Computed properties of Y4PAsBi2 (P2/m)

Y4PAsBi2 was modelled from Sc4PAsBi2 (P2/m) by replacing Sc by Y.

We optimised the atoms and lattice with plane-wave r2SCAN in our DFT code, keeping the symmetry. For comparison we relaxed it with PBEsol (our DFT code), the machine-learned potential PET-OMat-S and BEEF-vdW (VASP).

Computing times, on virtual CPUs of a shared AMD EPYC server
Method | k-points | One run
r2SCAN (our DFT code) | 6×10×6 | 2.2 min on 1 CPU
PBEsol (our DFT code) | 6×10×6 | 82 s on 1 CPU
BEEF-vdW (VASP) | 6×10×6 | not given
r2SCAN+SOC (our DFT code) | 6×10×6 | 92 s on 4 CPUs
HSE06 (our DFT code) | 5×8×5 | 72 s on 6 CPUs
PET-OMat-S | n/a | under 1 s on 1 CPU
One run is the wall time to compute the 8-atom cell from scratch, at fixed geometry with those k-points, plus any analysis of its bands, orbitals and charges, which differs between methods.

The formation energy's elemental references include orthorhombic P. BEEF-vdW is a GGA with nonlocal correlation for dispersion forces, fitted with surface chemistry in mind. The density of states is a broadened average over interpolated bands, and can be 20% or more from the value at the Fermi level itself.

{"space_group": "P2/m (No. 10)", "abc_angstrom": [7.328, 4.234, 7.477], "angles": [90, 109.09, 90], "sites": [["P", "1g", 0.5, 0, 0.5], ["Y", "2m", 0.2451, 0, 0.7254], ["Y", "2n", 0.2618, 0.5, 0.2764], ["As", "1f", 0, 0.5, 0.5], ["Bi", "1a", 0, 0, 0], ["Bi", "1e", 0.5, 0.5, 0]]}

At 0 K, r2SCAN finds no imaginary vibration at the zone centre.

Property | r2SCAN | PBEsol | PET-OMat-S | BEEF-vdW
Formation energy (eV/atom) | −1.463 | −1.270 | −1.213 | −1.182
Volume per atom (Å³) | 27.40 | 26.31 | 27.47 | 27.64
Bulk modulus (GPa) | n/a | 72 | 64 | n/a
Density of states at E_F (states/eV per atom) | 0.14 | 0.21 | n/a | 0.20
Shear modulus (GPa) | n/a | 41 | 36 | n/a
Debye temperature from elasticity (K) | n/a | 270 | 255 | n/a
Highest phonon at Γ (cm⁻¹) | 245 | 255 | 240 | n/a

It has no band gap in r2SCAN, and the states at the Fermi level are mainly Y d and Bi p. It has none in HSE06 either.